Relaxed structures: ZrGeO4

One point defect at a time was put into ZrGeO4: O vacancy; Ge-on-Zr antisite. The perfect cell has 24 atoms. Its lattice was held, and the atoms relaxed.

A neutral O vacancy in ZrGeO4 (I41/a), 24-atom cell, relaxed in PBEsol (VASP):
23
Lattice="-2.4343 -2.4343 5.2675 2.4343 2.4343 5.2675 -4.8686 4.8686 0" pbc="T T T"
O -1.296 0.848 0.877
O -3.574 4.034 0.858
Ge -4.847 2.447 2.638
Ge -0.173 2.223 2.806
O -4.061 3.791 3.504
O -3.187 1.175 4.323
O -1.601 -1.065 4.393
O -1.592 3.76 4.397
O -3.306 5.995 4.424
Zr -4.82 0.026 5.263
Ge -2.404 2.45 5.279
Zr -4.841 4.802 5.338
O -1.053 1.601 6.042
O -3.701 3.275 6.159
O -3.729 0.873 6.981
O -1.144 4.017 7.004
O -3.728 5.712 7.047
O -1.109 -0.841 7.063
Zr -4.854 2.438 7.888
Zr -0.098 2.355 7.863
O -1.623 1.313 8.716
O -3.272 3.608 8.799
Ge -0.001 0.016 10.517

A neutral Ge-on-Zr antisite in ZrGeO4 (I41/a), 24-atom cell, relaxed in PBEsol (VASP):
24
Lattice="-2.4343 -2.4343 5.2675 2.4343 2.4343 5.2675 -4.8686 4.8686 0" pbc="T T T"
O -3.509 4.058 0.829
O -1.243 0.94 0.932
Zr -2.434 0 2.644
Ge -4.869 2.434 2.708
Ge 0 2.434 2.668
O -3.897 3.852 3.405
O -0.878 1.149 3.536
O -1.497 -1.148 4.371
O -3.371 1.148 4.371
O -1.539 3.635 4.477
O -3.33 6.102 4.477
Ge -2.42 -2.377 5.282
Ge -2.448 2.377 5.282
Zr -0.082 4.817 5.255
Zr -4.786 4.92 5.255
O -3.794 3.245 6.096
O -1.191 1.494 6.2
O -1.076 -0.907 7.09
O -3.792 0.907 7.09
O -1.161 4.009 7.052
O -3.708 5.728 7.052
Ge -4.869 2.434 7.606
O -3.406 3.451 8.672
O -1.556 1.286 8.803
